Relaxed structures: MoSe2

A uniaxial stress strained MoSe2 along [0001]. Positive strain is tensile. The atoms and the rest of the lattice relaxed, so that the only stress is the imposed one.

MoSe2 (R3m), -0.8% uniaxial strain along [0001], relaxed in r2SCAN+D3(BJ) (VASP):
{"group": "R3m", "cell": {"a": 3.307, "c": 19.297}, "sites": [["Mo", "3a", 0, 0, 0], ["Se", "3a", 0, 0, 0.5809], ["Se", "3a", 0, 0, 0.7523]]}

MoSe2 (R3m), -0.8% uniaxial strain along [0001], relaxed in rev-vdW-DF2 (VASP):
{"group": "R3m", "cell": {"a": 3.309, "c": 19.302}, "sites": [["Mo", "3a", 0, 0, 0], ["Se", "3a", 0, 0, 0.58], ["Se", "3a", 0, 0, 0.7533]]}

MoSe2 (R3m), -1.6% uniaxial strain along [0001], relaxed in r2SCAN+D3(BJ) (VASP):
{"group": "R3m", "cell": {"a": 3.309, "c": 19.142}, "sites": [["Mo", "3a", 0, 0, 0], ["Se", "3a", 0, 0, 0.2471], ["Se", "3a", 0, 0, 0.4197]]}

MoSe2 (R3m), -1.6% uniaxial strain along [0001], relaxed in rev-vdW-DF2 (VASP):
{"group": "R3m", "cell": {"a": 3.311, "c": 19.147}, "sites": [["Mo", "3a", 0, 0, 0], ["Se", "3a", 0, 0, 0.5794], ["Se", "3a", 0, 0, 0.7539]]}

MoSe2 (R3m), -2.4% uniaxial strain along [0001], relaxed in r2SCAN+D3(BJ) (VASP):
{"group": "R3m", "cell": {"a": 3.311, "c": 18.986}, "sites": [["Mo", "3a", 0, 0, 0], ["Se", "3a", 0, 0, 0.5798], ["Se", "3a", 0, 0, 0.7535]]}

MoSe2 (R3m), -2.4% uniaxial strain along [0001], relaxed in rev-vdW-DF2 (VASP):
{"group": "R3m", "cell": {"a": 3.313, "c": 18.991}, "sites": [["Mo", "3a", 0, 0, 0], ["Se", "3a", 0, 0, 0.2455], ["Se", "3a", 0, 0, 0.4212]]}

MoSe2 (R3m), -2.4% uniaxial strain along [0001], other dimensions held, relaxed in r2SCAN+D3(BJ) (VASP):
{"group": "R3m", "cell": {"a": 3.305, "c": 18.986}, "sites": [["Mo", "3a", 0, 0, 0], ["Se", "3a", 0, 0, 0.2464], ["Se", "3a", 0, 0, 0.4203]]}

MoSe2 (R3m), -2.4% uniaxial strain along [0001], other dimensions held, relaxed in rev-vdW-DF2 (VASP):
{"group": "R3m", "cell": {"a": 3.307, "c": 18.991}, "sites": [["Mo", "3a", 0, 0, 0], ["Se", "3a", 0, 0, 0.5787], ["Se", "3a", 0, 0, 0.7546]]}
